URh2Sn2 (I4/mmm)

This crystal was derived from URh2Ge2 (I4/mmm) by replacing Ge by Sn.

Method
Structure relaxed by PBEsol in the program VASP. Relaxed separately: the hybrid HSE06 (our DFT code).

Computing times, on virtual CPUs of a shared AMD EPYC server
Method | k-points | One run
PBEsol (VASP) | 8×8×3 | not given
HISS (our DFT code) | 8×8×3 | 4.8 min on 16 CPUs
HSE06 (our DFT code) | 8×8×3 | 5.4 min on 16 CPUs
One run is the wall time to compute the 10-atom cell from scratch, at fixed geometry with those k-points, plus any analysis of its bands, orbitals and charges, which differs between methods.

A machine-learned potential finds that this structure, once disturbed, distorts and gains at least 181 meV per atom. Several 5f metals to which DFT gives moments, such as δ-Pu and UAl2, really have no magnetic order. Spin-orbit coupling is strong in a 5f shell, and a method leaves it out unless its name or settings say otherwise. Spin-orbit coupling splits 5f bands by about 1 eV, so the gaps, masses and densities of states of a method without it are rough. PBEsol: Without a Hubbard U, the 5f levels lie too near the Fermi level, and PBEsol's volumes for magnetic 5f compounds are typically 4 to 5% below the measured ones. HSE06: A partly filled 5f shell can settle in one of several states, which need not be the lowest, nor the same in every cell. HSE06 tends to make a metal's bands too wide and its moments too large, so a GGA is often nearer to measurement. The density of states is a broadened average over interpolated bands, and can be 20% or more from the value at the Fermi level itself. Bulk URh2Sn2 was computed with one antiparallel order, which can lower its symmetry. At its relaxed geometry under PBEsol, the parallel order ends about 20 meV per magnetic atom lower, so the moment, gap and stability given are not the ground state's.

Properties
Property | PBEsol | HSE06
Formation energy (eV/atom) | −0.143 | −0.701
Volume per atom (Å³) | 20.29 | 21.33
Density of states within 0.4 eV of E_F (states/eV per atom) | 1.78 | 0.38

It has no band gap in PBEsol, and the states at the Fermi level are mainly U f. It has none in HISS or HSE06 either. rVV10 in our DFT code has no result, as it didn't converge within the allowed steps. OFR2 in the program VASP has no result, as it failed a test of convergence.

Stability
At 0 K, the machine-learned potential SevenNet-0 finds it unstable against strain.

Structure
The crystal is tetragonal (I4/mmm). Its 10-atom cell in extended XYZ format, in Å:
10
Lattice="-4.2299 0 0 0 0 -4.2299 0 -11.3392 0" pbc="T T T"
Sn -2.115 -1.379 -2.115
Sn 0 -4.291 0
Sn 0 -7.048 0
Sn -2.115 -9.961 -2.115
Rh -2.115 -2.835 0
Rh 0 -2.835 -2.115
Rh 0 -8.504 -2.115
Rh -2.115 -8.504 0
U 0 0 0
U -2.115 -5.67 -2.115